Relaxed structures: As

Films of As with (11-20) faces were cut to different thicknesses. Each has the bulk's composition, and bare surfaces. The in-plane lattice was held at the bulk's, and all atoms relaxed.

The (11-20) surface of As (R-3m), 5.7 Å film, relaxed in PBE (GPAW):
6
Lattice="5.6794 -0.1719 0 -0.4446 4.1914 0 0 0 16.7916" pbc="T T F"
As 3.981 0.015 6.633
As 1.254 4.005 6.633
As 1.07 2.012 8.396
As 4.165 2.007 8.396
As 3.981 0.015 10.158
As 1.254 4.005 10.158

The (11-20) surface of As (R-3m), 9.5 Å film, relaxed in PBE (GPAW):
10
Lattice="5.6794 -0.1719 0 -0.4446 4.1914 0 0 0 20.5832" pbc="T T F"
As 4.018 -0.025 6.625
As 1.217 4.044 6.625
As 4.188 1.919 8.263
As 1.047 2.1 8.263
As 4.006 0.101 10.292
As 1.229 3.918 10.292
As 4.188 1.919 12.321
As 1.047 2.1 12.321
As 4.018 -0.025 13.958
As 1.217 4.044 13.958

The (11-20) surface of As (R-3m), 13.3 Å film, relaxed in PBE (GPAW):
14
Lattice="5.6794 -0.1719 0 -0.4446 4.1914 0 0 0 24.3748" pbc="T T F"
As 4.036 -0.032 6.599
As 1.199 4.052 6.599
As 4.193 1.878 8.216
As 1.042 2.141 8.216
As 4.037 0.1 10.303
As 1.198 3.919 10.303
As 4.188 1.862 12.187
As 1.046 2.157 12.187
As 4.037 0.1 14.072
As 1.198 3.919 14.072
As 4.193 1.878 16.158
As 1.042 2.141 16.158
As 4.036 -0.032 17.776
As 1.199 4.052 17.776

The (11-20) surface of As (R-3m), 17.1 Å film, relaxed in PBE (GPAW):
18
Lattice="5.6794 -0.1719 0 -0.4446 4.1914 0 0 0 28.1664" pbc="T T F"
As 4.042 -0.053 6.6
As 1.193 4.073 6.6
As 4.192 1.835 8.212
As 1.043 2.184 8.212
As 4.061 0.103 10.285
As 1.174 3.916 10.285
As 4.187 1.807 12.16
As 1.048 2.213 12.16
As 4.074 0.079 14.083
As 1.161 3.941 14.083
As 4.187 1.807 16.006
As 1.048 2.213 16.006
As 4.061 0.103 17.882
As 1.174 3.916 17.882
As 4.192 1.835 19.954
As 1.043 2.184 19.954
As 4.042 -0.053 21.567
As 1.193 4.073 21.567
